Crystal record: ZrPtSb2Br2 (Pm)

ZrPtSb2Br2 was derived from ZrPtP2Br2 (Pm; itself made from PtTe2 by substitution) by replacing P by Sb.

Method
We optimised the atoms and lattice with plane-wave rVV10 in the DFT code, keeping the symmetry. We then ran r2SCAN+rVV10 on the result.

Computing times, on virtual CPUs of a shared Intel Xeon (Granite Rapids) server
Method | k-points | One run
rVV10 | 6×10×6 | 3.6 min on 2 CPUs
r2SCAN+rVV10 | 6×10×6 | 4.8 min on 2 CPUs
One run is the wall time to compute the 6-atom cell from scratch, at fixed geometry with those k-points, plus any analysis of its bands, orbitals and charges, which differs between methods.

The density of states is a broadened average over interpolated bands, and can be 20% or more from the value at the Fermi level itself. The formation energy's elemental references include the Br2 molecule. The geometry comes from the rVV10 functional, which tends to make lattice constants too large, by up to about 3%.

Structure
The crystal is monoclinic (Pm). Its primitive cell in fractional coordinates:
a, b, c = 7.218, 3.702, 6.138 Å; α, β, γ = 90°, 84.49°, 90°
Sb 0.2948 0.5 0.8359
Sb 0.2468 0 0.3397
Br 0.7382 0 0.6521
Br 0.7219 0.5 0.1548
Zr 0.9704 0 0.9669
Pt 0.0279 0.5 0.5506

Properties
Method | Formation energy (eV/atom) | Volume per atom (Å³) | Density of states at E_F (states/eV per atom)
rVV10 | −0.635 | 27.21 | 0.42
r2SCAN+rVV10 | n/a | n/a | 0.35

It has no band gap in rVV10, and the states at the Fermi level are mainly Sb p and Zr d.